Relaxed structures: WTi3O8

In WTi3O8, every Ti atom was replaced by V, Mo or Hf. Each began in the structure of WTi3O8, and the atoms and the lattice relaxed within its symmetry.

WMo3O8 (Immm), relaxed in PBEsol (VASP):
{"group": "Immm", "cell": {"a": 5.44, "b": 6.926, "c": 6.957}, "sites": [["Mo", "2b", 0, 0.5, 0.5], ["Mo", "4f", 0.2278, 0, 0.5], ["O", "4g", 0, 0.2879, 0], ["O", "4h", 0, 0.2233, 0.5], ["O", "8m", 0.2432, 0, 0.2159], ["W", "2a", 0, 0, 0]]}

WHf3O8 (Immm), relaxed in r2SCAN (VASP):
{"group": "Immm", "cell": {"a": 6.334, "b": 6.751, "c": 6.83}, "sites": [["Hf", "2b", 0, 0.5, 0.5], ["Hf", "4f", 0.2477, 0, 0.5], ["O", "4g", 0, 0.2965, 0], ["O", "4h", 0, 0.1954, 0.5], ["O", "8m", 0.2461, 0, 0.197], ["W", "2a", 0, 0, 0]]}

WHf3O8 (Immm), relaxed in PBEsol (VASP):
{"group": "Immm", "cell": {"a": 6.292, "b": 6.758, "c": 6.822}, "sites": [["Hf", "2b", 0, 0.5, 0.5], ["Hf", "4f", 0.249, 0, 0.5], ["O", "4g", 0, 0.2979, 0], ["O", "4h", 0, 0.1964, 0.5], ["O", "8m", 0.2413, 0, 0.1958], ["W", "2a", 0, 0, 0]]}

WMo3O8 (Immm), held on the lattice of WTi3O8, relaxed in r2SCAN (VASP):
{"group": "Immm", "cell": {"a": 5.948, "b": 6.537, "c": 6.63}, "sites": [["Mo", "2b", 0, 0.5, 0.5], ["Mo", "4f", 0.2235, 0, 0.5], ["O", "4g", 0, 0.3011, 0], ["O", "4h", 0, 0.2182, 0.5], ["O", "8m", 0.2394, 0, 0.2061], ["W", "2a", 0, 0, 0]]}

WMo3O8 (Immm), held on the lattice of WTi3O8, relaxed in PBEsol (VASP):
{"group": "Immm", "cell": {"a": 5.862, "b": 6.539, "c": 6.654}, "sites": [["Mo", "2b", 0, 0.5, 0.5], ["Mo", "4f", 0.225, 0, 0.5], ["O", "4g", 0, 0.3005, 0], ["O", "4h", 0, 0.218, 0.5], ["O", "8m", 0.242, 0, 0.2079], ["W", "2a", 0, 0, 0]]}
